BeHg2S2Se (P3m1)

This crystal was built from BeCd2S2Se (P3m1; itself made from CdS by substitution) by replacing Cd by Zn, then replacing Zn by Hg.

Method
Structure relaxed by PBE in the program VASP. Relaxed separately: the machine-learned potential MACE-MPA-0, r2SCAN (VASP) and PBEsol (GPAW).

Computing times, on virtual CPUs of a shared server
Method | k-points | One run
PBE (VASP) | 11×11×4 | not given
PBEsol (GPAW) | 11×11×4 | 1.7 min on 2 CPUs
r2SCAN (VASP) | 11×11×4 | not given
MACE-MPA-0 | n/a | under 1 s on 1 CPU
One run is the wall time to compute the 6-atom cell from scratch, at fixed geometry with those k-points, plus any analysis of its bands, orbitals and charges, which differs between methods.

A machine-learned potential finds that this structure, once disturbed, distorts and gains at least 68 meV per atom. Spin-orbit coupling is left out of the properties listed below, though the crystal holds Hg. The formation energy's elemental references include the S8 molecule.

Structure
The crystal is trigonal (P3m1). Its primitive cell in JSON:
{"lattice_angstrom": [[4.0012, 0.0, 0.0], [-2.0006, 3.4652, 0.0], [0.0, 0.0, 10.1996]], "species": ["Be", "S", "S", "Se", "Hg", "Hg"], "fractional": [[0.6667, 0.3333, 0.6611], [0.0, 0.0, 0.7177], [0.6667, 0.3333, 0.461], [0.3333, 0.6667, 0.0947], [0.0, 0.0, 0.9643], [0.3333, 0.6667, 0.3511]]}

Be has 4 S at 2.04 to 2.38 Å.

Properties
Method | Band gap (eV) | Formation energy (eV/atom) | Volume per atom (Å³) | Bulk modulus (GPa)
PBE | 0.00 | −0.281 | 23.57 | n/a
MACE-MPA-0 | n/a | −0.305 | 23.27 | 52
r2SCAN | 0.14 | n/a | 22.95 | n/a
PBEsol | 0.00 | −0.358 | 22.50 | n/a

It has no band gap in PBE. In GPAW, PBE gives a formation energy of −0.324 eV/atom.

Stability
At 0 K, MACE-MPA-0 finds no imaginary vibration in a supercell of 24 atoms.